Computed properties of Zr3S4Te2 (C2/m)

This crystal was built from Hf3S4Te2 (C2/m; itself made from HfS2 by substitution) by replacing Hf by Zr.

Our DFT code relaxed the cell in r2SCAN+D3(BJ), with our DFT code's soft PAW datasets, plane waves to 500 eV, Gaussian smearing of 0.1 eV. A copy was also relaxed with the hybrid HSE06+D3(BJ) (our DFT code) and rVV10 (our DFT code).

Computing times, on virtual CPUs of a shared AMD EPYC server
Method | k-points | One run
r2SCAN+D3(BJ) (our DFT code) | 8×8×4 | 81 s on 1 CPU
r2SCAN+D3(BJ) (VASP) | 8×8×4 | not given
rVV10 (our DFT code) | 8×8×4 | 59 s on 1 CPU
r2SCAN (our DFT code) | 8×8×4 | 56 s on 1 CPU
HSE06+D3(BJ) (our DFT code) | 8×8×4 | 54 s on 8 CPUs
One run is the wall time to compute the 9-atom cell from scratch, at fixed geometry with those k-points, plus any analysis of its bands, orbitals and charges, which differs between methods.

The formation energy's elemental references include the S8 molecule. HSE06+D3(BJ) (our DFT code): In tests on layered crystals, this functional made a layer's own lattice about 1% too small, and put the layers about 3% too close. HSE06+D3(BJ) tends to make a metal's bands too wide and its moments too large, so a GGA is often nearer to measurement. The density of states is a broadened average over interpolated bands, and can be 20% or more from the value at the Fermi level itself.

The crystal is monoclinic (C2/m). Its primitive cell in POSCAR format:
Zr3S4Te2
1.0
0 -3.7447 0
-7.481 1.8724 -0.0288
2.6613 0 -8.5115
S Te Zr
4 2 3
Direct
0.4539 0.9077 0.6966
0.209 0.4181 0.6371
0.791 0.5819 0.3629
0.5461 0.0923 0.3034
0.1462 0.2924 0.0041
0.8538 0.7076 0.9959
0.1675 0.3351 0.343
0.8325 0.6649 0.657
0.5 0 0

Property | r2SCAN+D3(BJ) | HSE06+D3(BJ) | rVV10
Formation energy (eV/atom) | −1.581 | −1.557 | −1.390
Volume per atom (Å³) | 26.53 | 24.33 | 27.00
Density of states at E_F (states/eV per atom) | 0.13 | 0.11 | 0.19
Highest phonon at Γ (cm⁻¹) | n/a | n/a | 310

It has no band gap in r2SCAN+D3(BJ), and the states at the Fermi level are mainly Zr d and Te p. It has none in HSE06+D3(BJ) either.

At 0 K, rVV10 finds no imaginary vibration at the zone centre.